Relaxed structures: Na2MnSnSe4

In Na2MnSnSe4, one Mn atom in 4 was replaced by Al or Cr. All runs used one cell of 32 atoms, in which the atoms and the lattice relaxed.

Na2MnSnSe4 (I-4), spin-polarized, relaxed in SOGGA (VASP) (doubtful: it relaxed to a cell whose proportions differ from the given one's by over 8%):
{"group": "I-4", "cell": {"a": 6.926, "c": 9.085}, "sites": [["Mn", "2b", 0, 0, 0.5], ["Na", "2a", 0, 0, 0], ["Na", "2c", 0, 0.5, 0.25], ["Se", "8g", 0.201, 0.7438, 0.6075], ["Sn", "2d", 0, 0.5, 0.75]]}

Na2MnSnSe4 (started in I-4), spin-polarized, relaxed in r2SCAN+rVV10 (our DFT code) (doubtful: it relaxed to a cell whose proportions differ from the given one's by over 8%):
{"group": "P-4", "cell": {"a": 6.862, "c": 9.538}, "sites": [["Mn", "1b", 0, 0, 0.5], ["Mn", "1c", 0.5, 0.5, 0], ["Na", "1a", 0, 0, 0], ["Na", "1d", 0.5, 0.5, 0.5], ["Na", "2g", 0, 0.5, 0.7499], ["Se", "4h", 0.2058, 0.7422, 0.3856], ["Se", "4h", 0.2422, 0.2942, 0.1144], ["Sn", "2g", 0, 0.5, 0.25]]}

Na2MnSnSe4 (I-4), spin-polarized, relaxed in HSE06 (our DFT code):
{"group": "I-4", "cell": {"a": 6.702, "c": 10.636}, "sites": [["Mn", "2b", 0, 0, 0.5], ["Na", "2a", 0, 0, 0], ["Na", "2d", 0, 0.5, 0.75], ["Se", "8g", 0.2051, 0.7422, 0.3793], ["Sn", "2c", 0, 0.5, 0.25]]}

Al substituting for Mn in Na2MnSnSe4 (I-4), 1 in 4, spin-polarized, relaxed in r2SCAN (our DFT code):
{"group": "I-4", "cell": {"a": 9.655, "c": 19.646}, "sites": [["Al", "2a", 0, 0, 0], ["Mn", "2b", 0, 0, 0.5], ["Mn", "2c", 0, 0.5, 0.25], ["Mn", "2d", 0, 0.5, 0.75], ["Na", "4e", 0, 0, 0.2687], ["Na", "4f", 0, 0.5, 0.0161], ["Na", "8g", 0.2364, 0.263, 0.6372], ["Se", "8g", 0.0087, 0.7856, 0.0603], ["Se", "8g", 0.0228, 0.7635, 0.557], ["Se", "8g", 0.0238, 0.2803, 0.3175], ["Se", "8g", 0.0343, 0.2628, 0.7982], ["Sn", "8g", 0.2428, 0.2479, 0.8775]]}

Al substituting for Mn in Na2MnSnSe4 (I-4), 1 in 4, spin-polarized, relaxed in PBEsol (our DFT code):
{"group": "I-4", "cell": {"a": 9.717, "c": 18.655}, "sites": [["Al", "2a", 0, 0, 0], ["Mn", "2b", 0, 0, 0.5], ["Mn", "2c", 0, 0.5, 0.25], ["Mn", "2d", 0, 0.5, 0.75], ["Na", "4e", 0, 0, 0.2749], ["Na", "4f", 0, 0.5, 0.0294], ["Na", "8g", 0.2251, 0.2694, 0.6386], ["Se", "8g", 0.0024, 0.7868, 0.0626], ["Se", "8g", 0.0183, 0.2859, 0.3193], ["Se", "8g", 0.0296, 0.7656, 0.5519], ["Se", "8g", 0.0393, 0.266, 0.7915], ["Sn", "8g", 0.2442, 0.7557, 0.1229]]}

Al substituting for Mn in Na2MnSnSe4 (I-4), 1 in 4, spin-polarized, relaxed in SOGGA (VASP) (doubtful: it relaxed to a cell whose proportions differ from the given one's by over 8%):
{"group": "I-4", "cell": {"a": 9.754, "c": 18.141}, "sites": [["Al", "2a", 0, 0, 0], ["Mn", "2b", 0, 0, 0.5], ["Mn", "2c", 0, 0.5, 0.25], ["Mn", "2d", 0, 0.5, 0.75], ["Na", "4e", 0, 0, 0.2778], ["Na", "4f", 0, 0.5, 0.0325], ["Na", "8g", 0.2252, 0.2696, 0.6401], ["Se", "8g", 0.0019, 0.7864, 0.0626], ["Se", "8g", 0.0189, 0.2858, 0.3197], ["Se", "8g", 0.0295, 0.7652, 0.551], ["Se", "8g", 0.0404, 0.2656, 0.7899], ["Sn", "8g", 0.2439, 0.2441, 0.8777]]}

Al substituting for Mn in Na2MnSnSe4 (I-4), 1 in 4, spin-polarized, relaxed in r2SCAN+rVV10 (our DFT code):
{"group": "I-4", "cell": {"a": 9.721, "c": 18.537}, "sites": [["Al", "2a", 0, 0, 0], ["Mn", "2b", 0, 0, 0.5], ["Mn", "2c", 0, 0.5, 0.25], ["Mn", "2d", 0, 0.5, 0.75], ["Na", "4e", 0, 0, 0.2834], ["Na", "4f", 0, 0.5, 0.0264], ["Na", "8g", 0.2317, 0.7359, 0.8516], ["Se", "8g", 0.0009, 0.7863, 0.0621], ["Se", "8g", 0.0178, 0.7621, 0.558], ["Se", "8g", 0.0231, 0.2835, 0.3211], ["Se", "8g", 0.0428, 0.258, 0.7916], ["Sn", "8g", 0.2419, 0.2458, 0.8804]]}

Al substituting for Mn in Na2MnSnSe4 (I-4), 1 in 4, spin-polarized, relaxed in HSE06 (our DFT code) (doubtful: it relaxed to a cell whose proportions differ from the given one's by over 8%):
{"group": "I-4", "cell": {"a": 9.498, "c": 21.037}, "sites": [["Al", "2a", 0, 0, 0], ["Mn", "2b", 0, 0, 0.5], ["Mn", "2c", 0, 0.5, 0.25], ["Mn", "2d", 0, 0.5, 0.75], ["Na", "4e", 0, 0, 0.2607], ["Na", "4f", 0, 0.5, 0.0072], ["Na", "8g", 0.2421, 0.2553, 0.6252], ["Se", "8g", 0.0173, 0.7838, 0.0581], ["Se", "8g", 0.0222, 0.2644, 0.8058], ["Se", "8g", 0.0254, 0.2769, 0.3165], ["Se", "8g", 0.027, 0.7637, 0.5577], ["Sn", "8g", 0.2411, 0.2495, 0.8755]]}

Cr substituting for Mn in Na2MnSnSe4 (I-4), 1 in 4, spin-polarized, relaxed in r2SCAN (our DFT code):
{"group": "I-4", "cell": {"a": 9.828, "c": 18.657}, "sites": [["Cr", "2a", 0, 0, 0], ["Mn", "2b", 0, 0, 0.5], ["Mn", "2c", 0, 0.5, 0.25], ["Mn", "2d", 0, 0.5, 0.75], ["Na", "4e", 0, 0, 0.2689], ["Na", "4f", 0, 0.5, 0.5243], ["Na", "8g", 0.229, 0.2409, 0.1091], ["Se", "8g", 0.0196, 0.7759, 0.5634], ["Se", "8g", 0.0215, 0.2758, 0.3122], ["Se", "8g", 0.0287, 0.2655, 0.8084], ["Se", "8g", 0.0464, 0.7608, 0.0388], ["Sn", "8g", 0.2471, 0.25, 0.3767]]}

Cr substituting for Mn in Na2MnSnSe4 (I-4), 1 in 4, spin-polarized, relaxed in PBEsol (our DFT code):
{"group": "I-4", "cell": {"a": 9.851, "c": 17.793}, "sites": [["Cr", "2a", 0, 0, 0], ["Mn", "2b", 0, 0, 0.5], ["Mn", "2c", 0, 0.5, 0.25], ["Mn", "2d", 0, 0.5, 0.75], ["Na", "4e", 0, 0, 0.2839], ["Na", "4f", 0, 0.5, 0.5426], ["Na", "8g", 0.2152, 0.2421, 0.1197], ["Se", "8g", 0.0111, 0.7831, 0.5668], ["Se", "8g", 0.0262, 0.2782, 0.3069], ["Se", "8g", 0.0299, 0.2689, 0.8052], ["Se", "8g", 0.0481, 0.7616, 0.0314], ["Sn", "8g", 0.2476, 0.2489, 0.3789]]}

Cr substituting for Mn in Na2MnSnSe4 (I-4), 1 in 4, spin-polarized, relaxed in SOGGA (VASP) (doubtful: it relaxed to a cell whose proportions differ from the given one's by over 8%):
{"group": "I-4", "cell": {"a": 9.886, "c": 17.317}, "sites": [["Cr", "2a", 0, 0, 0], ["Mn", "2b", 0, 0, 0.5], ["Mn", "2c", 0, 0.5, 0.25], ["Mn", "2d", 0, 0.5, 0.75], ["Na", "4e", 0, 0, 0.2877], ["Na", "4f", 0, 0.5, 0.5455], ["Na", "8g", 0.2108, 0.2425, 0.1258], ["Se", "8g", 0.0091, 0.7828, 0.5671], ["Se", "8g", 0.0305, 0.2765, 0.3037], ["Se", "8g", 0.0314, 0.2685, 0.8035], ["Se", "8g", 0.0491, 0.7616, 0.0294], ["Sn", "8g", 0.2477, 0.7516, 0.6202]]}

Cr substituting for Mn in Na2MnSnSe4 (I-4), 1 in 4, spin-polarized, relaxed in r2SCAN+rVV10 (our DFT code):
{"group": "I-4", "cell": {"a": 9.851, "c": 17.983}, "sites": [["Cr", "2a", 0, 0, 0], ["Mn", "2b", 0, 0, 0.5], ["Mn", "2c", 0, 0.5, 0.25], ["Mn", "2d", 0, 0.5, 0.75], ["Na", "4e", 0, 0, 0.2743], ["Na", "4f", 0, 0.5, 0.5292], ["Na", "8g", 0.2258, 0.2413, 0.1129], ["Se", "8g", 0.0173, 0.7763, 0.5649], ["Se", "8g", 0.0216, 0.2748, 0.3105], ["Se", "8g", 0.0295, 0.2637, 0.8063], ["Se", "8g", 0.0462, 0.7596, 0.0362], ["Sn", "8g", 0.247, 0.2503, 0.3768]]}

Cr substituting for Mn in Na2MnSnSe4 (I-4), 1 in 4, spin-polarized, relaxed in HSE06 (our DFT code):
{"group": "I-4", "cell": {"a": 9.795, "c": 19.253}, "sites": [["Cr", "2a", 0, 0, 0], ["Mn", "2b", 0, 0, 0.5], ["Mn", "2c", 0, 0.5, 0.25], ["Mn", "2d", 0, 0.5, 0.75], ["Na", "4e", 0, 0, 0.2618], ["Na", "4f", 0, 0.5, 0.5159], ["Na", "8g", 0.233, 0.2424, 0.1079], ["Se", "8g", 0.0229, 0.7722, 0.5613], ["Se", "8g", 0.0235, 0.2734, 0.313], ["Se", "8g", 0.0286, 0.2652, 0.8102], ["Se", "8g", 0.0461, 0.7616, 0.0422], ["Sn", "8g", 0.2481, 0.2493, 0.3767]]}
